Tetragonal Mg4TiPt5 from first principles

The starting structure is a calculated one from the Alexandria database (agm003638359).

The geometry is from r2SCAN (our DFT code, 500 eV cutoff) under symmetry constraints. Single-point runs followed with the hybrid HSE06 (our DFT code). Values from PBEsol (our DFT code) and the machine-learned potential PET-OMAD-S follow a separate relaxation.

Computing times, on virtual CPUs of a shared AMD EPYC server
Method | k-points | One run
r2SCAN (our DFT code) | 12×12×2 | 66 s on 1 CPU
r2SCAN (VASP) | 12×12×2 | not given
PBEsol (our DFT code) | 12×12×2 | 43 s on 1 CPU
r2SCAN-L (VASP) | 12×12×2 | not given
r2SCAN+SOC (our DFT code) | 12×12×2 | 78 s on 2 CPUs
v2-sregTM (VASP) | 12×12×2 | not given
HSE06 (our DFT code) | 11×11×2 | 37 s on 8 CPUs
PET-OMAD-S | n/a | under 1 s on 1 CPU
One run is the wall time to compute the 10-atom cell from scratch, at fixed geometry with those k-points, plus any analysis of its bands, orbitals and charges, which differs between methods.

HSE06 tends to make a metal's bands too wide and its moments too large, so a GGA is often nearer to measurement. The density of states is a broadened average over interpolated bands, and can be 20% or more from the value at the Fermi level itself.

The crystal is tetragonal (P4/mmm). Its primitive cell in POSCAR format:
Mg4TiPt5
1.0
2.9754 0 0
0 2.9754 0
0 0 17.5641
Mg Ti Pt
4 1 5
Direct
0 0 0.2026
0 0 0.7974
0 0 0.4009
0 0 0.5991
0 0 0
0.5 0.5 0.5
0.5 0.5 0.0958
0.5 0.5 0.9042
0.5 0.5 0.3014
0.5 0.5 0.6986

At 0 K, PBEsol finds no imaginary vibration at the zone centre.

Formation energy (eV/atom): r2SCAN gives −0.924, PBEsol gives −0.842, PET-OMAD-S gives −0.844
Volume per atom (Å³): r2SCAN gives 15.55, PBEsol gives 15.34, PET-OMAD-S gives 15.34
Bulk modulus (GPa): PBEsol gives 141, PET-OMAD-S gives 132
Density of states at E_F (states/eV per atom): r2SCAN gives 0.42, HSE06 gives 0.34, PBEsol gives 0.50
Shear modulus (GPa): PBEsol gives 66, PET-OMAD-S gives 58
Debye temperature from elasticity (K): PBEsol gives 311, PET-OMAD-S gives 293
Highest phonon at Γ (cm⁻¹): PBEsol gives 321, PET-OMAD-S gives 322

It has no band gap in r2SCAN, and the states at the Fermi level are mainly Ti d and Pt d. It has none in HSE06 either. The force field EAM has no result, as it relaxes the parent to another structure.